Hexagonal Hf2GaC from first principles

The starting structure is a calculated one, made by putting other elements into a structure from the Materials Project or the Crystallography Open Database and relaxing it with the learned potential PET-OMat.

Our DFT code relaxed the cell in r2SCAN, with our DFT code's soft PAW datasets, plane waves to 500 eV, Gaussian smearing of 0.1 eV. A copy was also relaxed with the hybrid HSE06 (our DFT code).

Computing times, on virtual CPUs of a shared AMD EPYC server
Method | k-points | One run
r2SCAN (our DFT code) | 12×12×3 | 43 s on 1 CPU
MS0 (VASP) | 12×12×3 | not given
r2SCAN+SOC (our DFT code) | 12×12×3 | 62 s on 8 CPUs
HSEsol (our DFT code) | 10×10×3 | 50 s on 8 CPUs
HSE06 (our DFT code) | 10×10×3 | 29 s on 8 CPUs
One run is the wall time to compute the 8-atom cell from scratch, at fixed geometry with those k-points, plus any analysis of its bands, orbitals and charges, which differs between methods.

The formation energy's elemental references include diamond-cubic C. The resistivity is only the part that phonons cause in a perfect, ordered crystal, by the Boltzmann equation with harmonic phonons and no thermal expansion. In tests, half of 74 compounds measured 1.1 to 2 times r2SCAN's value, or 1.2 to 2.1 times PBEsol's, in part from their defects. A quarter measured more, carbides often several times as much, and a few about a third less than was computed. Spin-orbit coupling is left out, and can matter with Hf: in tests with Ta, W, Re, Ir and Pt, leaving it out put the resistivity 4 to 36% low. The mean over directions is the inverse of the mean conductivity, and is near a polycrystal's value. HSE06 tends to make a metal's bands too wide and its moments too large, so a GGA is often nearer to measurement.

Method | Formation energy (eV/atom) | Volume per atom (Å³) | Resistivity from phonons at 300 K (mean over directions), in μΩ cm
r2SCAN | −0.874 | 16.20 | 19.0
HSE06 | −0.865 | 16.33 | n/a

It has no band gap in r2SCAN, and the states at the Fermi level are mainly Hf d. It has none in HSEsol or HSE06 either.

At 0 K, r2SCAN finds no imaginary vibration in a supercell of 400 atoms.

{"space_group": "P63/mmc (No. 194)", "abc_angstrom": [3.28, 3.28, 13.912], "angles": [90, 90, 120], "sites": [["C", "2a", 0, 0, 0], ["Ga", "2c", 0.3333, 0.6667, 0.25], ["Hf", "4f", 0.6667, 0.3333, 0.0896]]}